Relaxed structures: Ca5Sn3H

In Ca5Sn3H, one Ca atom in 20 (4-fold site) was replaced by Sr, Cd or Pb. All runs used one cell of 36 atoms, in which the atoms and the lattice relaxed.

Ca5Sn3H (Fmmm), relaxed in r2SCAN:
{"group": "Fmmm", "cell": {"a": 11.561, "b": 11.564, "c": 14.905}, "sites": [["Ca", "8e", 0.25, 0.25, 0], ["Ca", "16m", 0, 0.1617, 0.1515], ["Ca", "16n", 0.1618, 0, 0.3485], ["H", "8i", 0, 0, 0.25], ["Sn", "8f", 0.25, 0.25, 0.25], ["Sn", "8g", 0.126, 0, 0], ["Sn", "8h", 0, 0.1258, 0.5]]}

Ca5Sn3H (Fmmm), relaxed in PBEsol:
{"group": "Fmmm", "cell": {"a": 11.454, "b": 11.459, "c": 14.67}, "sites": [["Ca", "8e", 0.25, 0.25, 0], ["Ca", "16m", 0, 0.1616, 0.152], ["Ca", "16n", 0.1618, 0, 0.348], ["H", "8i", 0, 0, 0.25], ["Sn", "8f", 0.25, 0.25, 0.25], ["Sn", "8g", 0.1269, 0, 0], ["Sn", "8h", 0, 0.1267, 0.5]]}

Sr substituting for Ca (4-fold site) in Ca5Sn3H (Fmmm), 1 in 20, relaxed in r2SCAN:
{"group": "C2/m", "cell": {"a": 11.621, "b": 14.905, "c": 11.615, "beta": 90.0}, "sites": [["Ca", "2b", 0, 0.5, 0], ["Ca", "2c", 0, 0, 0.5], ["Ca", "2d", 0, 0.5, 0.5], ["Ca", "8j", 0.0879, 0.3477, 0.7495], ["Ca", "8j", 0.0894, 0.1513, 0.2522], ["Ca", "8j", 0.2475, 0.3481, 0.0895], ["Ca", "8j", 0.2492, 0.3483, 0.4125], ["H", "8j", 0.2495, 0.25, 0.2508], ["Sn", "4g", 0, 0.2502, 0], ["Sn", "4h", 0, 0.2494, 0.5], ["Sn", "4i", 0.1228, 0.5, 0.2505], ["Sn", "4i", 0.1273, 0, 0.7452], ["Sn", "4i", 0.2451, 0.5, 0.8732], ["Sn", "4i", 0.2493, 0.5, 0.623], ["Sr", "2a", 0, 0, 0]]}

Sr substituting for Ca (4-fold site) in Ca5Sn3H (Fmmm), 1 in 20, relaxed in PBEsol:
{"group": "C2/m", "cell": {"a": 11.512, "b": 14.67, "c": 11.506, "beta": 90.0}, "sites": [["Ca", "2b", 0, 0.5, 0], ["Ca", "2c", 0, 0, 0.5], ["Ca", "2d", 0, 0.5, 0.5], ["Ca", "8j", 0.088, 0.3472, 0.2506], ["Ca", "8j", 0.0893, 0.1517, 0.7479], ["Ca", "8j", 0.2475, 0.3477, 0.9105], ["Ca", "8j", 0.2491, 0.3478, 0.5876], ["H", "8j", 0.2496, 0.25, 0.7492], ["Sn", "4g", 0, 0.2505, 0], ["Sn", "4h", 0, 0.2493, 0.5], ["Sn", "4i", 0.1219, 0.5, 0.7495], ["Sn", "4i", 0.1264, 0, 0.2548], ["Sn", "4i", 0.2451, 0.5, 0.1259], ["Sn", "4i", 0.2493, 0.5, 0.378], ["Sr", "2a", 0, 0, 0]]}

Cd substituting for Ca (4-fold site) in Ca5Sn3H (Fmmm), 1 in 20, relaxed in r2SCAN:
{"group": "C2/m", "cell": {"a": 11.329, "b": 15.295, "c": 11.333, "beta": 90.01}, "sites": [["Ca", "2b", 0, 0.5, 0], ["Ca", "2c", 0, 0, 0.5], ["Ca", "2d", 0, 0.5, 0.5], ["Ca", "8j", 0.0861, 0.1546, 0.754], ["Ca", "8j", 0.0893, 0.3496, 0.2506], ["Ca", "8j", 0.2436, 0.1524, 0.0862], ["Ca", "8j", 0.2488, 0.1523, 0.4113], ["Cd", "2a", 0, 0, 0], ["H", "8j", 0.2489, 0.2499, 0.249], ["Sn", "4g", 0, 0.2588, 0], ["Sn", "4h", 0, 0.2521, 0.5], ["Sn", "4i", 0.1157, 0, 0.2417], ["Sn", "4i", 0.1285, 0.5, 0.7523], ["Sn", "4i", 0.2398, 0, 0.883], ["Sn", "4i", 0.2468, 0, 0.6271]]}

Cd substituting for Ca (4-fold site) in Ca5Sn3H (Fmmm), 1 in 20, relaxed in PBEsol:
{"group": "C2/m", "cell": {"a": 11.224, "b": 15.063, "c": 11.23, "beta": 90.02}, "sites": [["Ca", "2b", 0, 0.5, 0], ["Ca", "2c", 0, 0, 0.5], ["Ca", "2d", 0, 0.5, 0.5], ["Ca", "8j", 0.0863, 0.155, 0.7541], ["Ca", "8j", 0.0894, 0.3493, 0.2506], ["Ca", "8j", 0.2432, 0.1529, 0.0865], ["Ca", "8j", 0.2485, 0.1525, 0.4112], ["Cd", "2a", 0, 0, 0], ["H", "8j", 0.2488, 0.2499, 0.2491], ["Sn", "4g", 0, 0.2578, 0], ["Sn", "4h", 0, 0.2523, 0.5], ["Sn", "4i", 0.1145, 0, 0.2417], ["Sn", "4i", 0.1277, 0.5, 0.7524], ["Sn", "4i", 0.24, 0, 0.8841], ["Sn", "4i", 0.2468, 0, 0.6263]]}

Pb substituting for Ca (4-fold site) in Ca5Sn3H (Fmmm), 1 in 20, relaxed in r2SCAN:
{"group": "C2/m", "cell": {"a": 11.403, "b": 15.241, "c": 11.395, "beta": 90.05}, "sites": [["Ca", "2b", 0, 0.5, 0], ["Ca", "2c", 0, 0, 0.5], ["Ca", "2d", 0, 0.5, 0.5], ["Ca", "8j", 0.0872, 0.1522, 0.7537], ["Ca", "8j", 0.0883, 0.3466, 0.2516], ["Ca", "8j", 0.2459, 0.1519, 0.0867], ["Ca", "8j", 0.2487, 0.3463, 0.5888], ["H", "8j", 0.2496, 0.25, 0.7513], ["Pb", "2a", 0, 0, 0], ["Sn", "4g", 0, 0.2521, 0], ["Sn", "4h", 0, 0.2494, 0.5], ["Sn", "4i", 0.123, 0, 0.2519], ["Sn", "4i", 0.1248, 0.5, 0.7516], ["Sn", "4i", 0.2478, 0.5, 0.1237], ["Sn", "4i", 0.249, 0, 0.6239]]}

Pb substituting for Ca (4-fold site) in Ca5Sn3H (Fmmm), 1 in 20, relaxed in PBEsol:
{"group": "C2/m", "cell": {"a": 11.322, "b": 14.957, "c": 11.308, "beta": 90.07}, "sites": [["Ca", "2b", 0, 0.5, 0], ["Ca", "2c", 0, 0, 0.5], ["Ca", "2d", 0, 0.5, 0.5], ["Ca", "8j", 0.0875, 0.1521, 0.754], ["Ca", "8j", 0.0884, 0.346, 0.2517], ["Ca", "8j", 0.2456, 0.1521, 0.0869], ["Ca", "8j", 0.2486, 0.3459, 0.589], ["H", "8j", 0.2493, 0.2499, 0.7515], ["Pb", "2a", 0, 0, 0], ["Sn", "4g", 0, 0.2514, 0], ["Sn", "4h", 0, 0.2489, 0.5], ["Sn", "4i", 0.1225, 0, 0.2527], ["Sn", "4i", 0.1237, 0.5, 0.7515], ["Sn", "4i", 0.2469, 0.5, 0.1232], ["Sn", "4i", 0.2494, 0, 0.6225]]}
